Monoclinic Bi2SbAs5Te6 from first principles

This crystal was modelled from Bi4Te3 (R-3m) by replacing 62.5% of the Bi by As in an ordered pattern, then replacing 33.3% of the Bi by Sb in an ordered pattern.

Structure relaxed by r2SCAN in the program VASP. Relaxed separately: the hybrid HSE06 (VASP), PBEsol (VASP) and the machine-learned potential MACE-MPA-0.

Computing times, on virtual CPUs of a shared Intel Xeon server
Method | k-points | One run
r2SCAN (VASP) | 7×4×2 | not given
r2SCAN (GPAW) | 7×4×2 | 4.4 min on 8 CPUs
PBEsol (VASP) | 7×4×2 | not given
revTPSS (VASP) | 7×4×2 | not given
SCAN+rVV10 (VASP) | 7×4×2 | not given
LC-ωPBE (VASP) | 4×2×1 | not given
HSE06 (VASP) | 4×2×1 | not given
MACE-MPA-0 | n/a | under 1 s on 1 CPU
One run is the wall time to compute the 14-atom cell from scratch, at fixed geometry with those k-points, plus any analysis of its bands, orbitals and charges, which differs between methods. Semilocal runs correct the energies, forces and stresses of HSE06 (VASP) for a coarse k-mesh, and a single run's time leaves them out.

data_Bi2SbAs5Te6
_symmetry_space_group_name_H-M 'Pm'
_symmetry_Int_Tables_number 6
_cell_length_a 7.163
_cell_length_b 4.161
_cell_length_c 14.42
_cell_angle_alpha 90
_cell_angle_beta 100.74
_cell_angle_gamma 90
loop_
_atom_site_label
_atom_site_fract_x
_atom_site_fract_y
_atom_site_fract_z
Te1 0.0079 0 0.9955
Te2 0.487 0.5 0.9811
Te3 0.4154 0 0.2642
Te4 0.934 0.5 0.2622
Te5 0.5894 0 0.7545
Te6 0.073 0.5 0.7421
As1 0.6373 0.5 0.4455
As2 0.1556 0 0.4516
Sb1 0.354 0.5 0.5488
Bi1 0.8477 0 0.5481
As3 0.7826 0.5 0.8803
As4 0.2854 0 0.8373
As5 0.2158 0.5 0.1658
Bi2 0.7149 0 0.123

Sb has 3 As at 2.73 to 2.75 Å.

Formation energy (eV/atom): r2SCAN gives −0.017, HSE06 gives −0.011, PBEsol gives −0.029, MACE-MPA-0 gives −0.045
Volume per atom (Å³): r2SCAN gives 30.16, HSE06 gives 29.32, PBEsol gives 27.88, MACE-MPA-0 gives 29.98
Bulk modulus (GPa): MACE-MPA-0 gives 30

It has no band gap in r2SCAN. It has none in HSE06 either.

At 0 K, MACE-MPA-0 finds no imaginary vibration in a supercell of 28 atoms.